Relaxed structures: Nb2S3Se

One point defect at a time was put into Nb2S3Se: S vacancy (site 1 of 3); S vacancy (site 2 of 3); Nb vacancy (site 1 of 3). The perfect cell has 36 atoms. Its lattice was held, and the atoms relaxed.

A neutral S vacancy (site 1 of 3) in Nb2S3Se (P-6m2), 36-atom cell, relaxed in PBE+D3(BJ) (VASP):
{"group": "P31m", "cell": {"a": 5.773, "c": 24.042}, "sites": [["Nb", "1a", 0, 0, 0.5005], ["Nb", "1a", 0, 0, 0.9996], ["Nb", "2b", "1/3", "2/3", 0.5008], ["Nb", "2b", "1/3", "2/3", 0.9999], ["Nb", "3c", 0, 0.3333, 0.7452], ["Nb", "3c", 0, 0.3729, 0.257], ["S", "1a", 0, 0, 0.2971], ["S", "1a", 0, 0, 0.681], ["S", "1a", 0, 0, 0.8101], ["S", "2b", "1/3", "2/3", 0.1898], ["S", "2b", "1/3", "2/3", 0.324], ["S", "2b", "1/3", "2/3", 0.681], ["S", "2b", "1/3", "2/3", 0.8101], ["S", "3c", 0, 0.3325, 0.436], ["S", "3c", 0, 0.333, 0.565], ["Se", "3c", 0, 0.3325, 0.0715], ["Se", "3c", 0, 0.3337, 0.9288]]}

A neutral S vacancy (site 2 of 3) in Nb2S3Se (P-6m2), 36-atom cell, relaxed in PBE+D3(BJ) (VASP):
{"group": "P31m", "cell": {"a": 5.773, "c": 24.042}, "sites": [["Nb", "1a", 0, 0, 0.5001], ["Nb", "1a", 0, 0, 0.9985], ["Nb", "2b", "1/3", "2/3", 0.5003], ["Nb", "2b", "1/3", "2/3", 0.9988], ["Nb", "3c", 0, 0.3333, 0.7444], ["Nb", "3c", 0, 0.3727, 0.2538], ["S", "1a", 0, 0, 0.2131], ["S", "1a", 0, 0, 0.6803], ["S", "1a", 0, 0, 0.8093], ["S", "2b", "1/3", "2/3", 0.1865], ["S", "2b", "1/3", "2/3", 0.3206], ["S", "2b", "1/3", "2/3", 0.6803], ["S", "2b", "1/3", "2/3", 0.8093], ["S", "3c", 0, 0.3327, 0.4354], ["S", "3c", 0, 0.3334, 0.5645], ["Se", "3c", 0, 0.3326, 0.0704], ["Se", "3c", 0, 0.3336, 0.9277]]}

A neutral Nb vacancy (site 1 of 3) in Nb2S3Se (P-6m2), 36-atom cell, relaxed in PBE+D3(BJ) (VASP):
{"group": "P-62m", "cell": {"a": 5.773, "c": 24.042}, "sites": [["Nb", "1b", 0, 0, 0.5], ["Nb", "2c", "1/3", "2/3", 0], ["Nb", "2d", "1/3", "2/3", 0.5], ["Nb", "6i", 0, 0.3336, 0.2536], ["S", "2e", 0, 0, 0.1892], ["S", "2e", 0, 0, 0.3181], ["S", "4h", "1/3", "2/3", 0.1887], ["S", "4h", "1/3", "2/3", 0.318], ["S", "6i", 0, 0.3333, 0.4354], ["Se", "6i", 0, 0.3215, 0.0689]]}
